Crystal record: Sn3Hg3Se5Te (P3m1)

This crystal was built from Sn3Ge3Se5Te (P3m1; itself made from GeSe by substitution) by replacing Ge by Hg.

Method
Structure relaxed by PBEsol in the program GPAW. Relaxed separately: the machine-learned potential MACE-MPA-0.

Computing times, on virtual CPUs of a shared Intel Xeon server
Method | k-points | One run
PBEsol (GPAW) | 8×8×2 | 2.6 min on 4 CPUs
HSE06 (VASP) | 4×4×1 | not given
M06-SX (VASP) | 4×4×1 | not given
MACE-MPA-0 | n/a | under 1 s on 1 CPU
One run is the wall time to compute the 12-atom cell from scratch, at fixed geometry with those k-points, plus any analysis of its bands, orbitals and charges, which differs between methods.

A machine-learned potential finds that this structure, once disturbed, distorts and gains at least 46 meV per atom.

Structure
The crystal is trigonal (P3m1). Its primitive cell in extended XYZ format, in Å:
12
Lattice="4.1733 0 0 -2.0866 3.6142 0 0 0 19.9919" pbc="T T T"
Hg 0 2.409 3.116
Hg 0 2.409 13.491
Hg 2.087 1.205 16.549
Se 2.087 1.205 1.494
Se 0 2.409 8.489
Se 2.087 1.205 11.845
Se 0 0 15.026
Se 0 2.409 18.204
Sn 0 0 19.827
Sn 2.087 1.205 6.797
Sn 0 0 10.225
Te 0 0 4.884

Properties
Formation energy (eV/atom): PBEsol gives −0.276, MACE-MPA-0 gives −0.253
Volume per atom (Å³): PBEsol gives 25.13, MACE-MPA-0 gives 26.71

It has no band gap in PBEsol.

Stability
At 0 K, MACE-MPA-0 finds it unstable, with imaginary vibration at the zone centre (down to 36i cm⁻¹).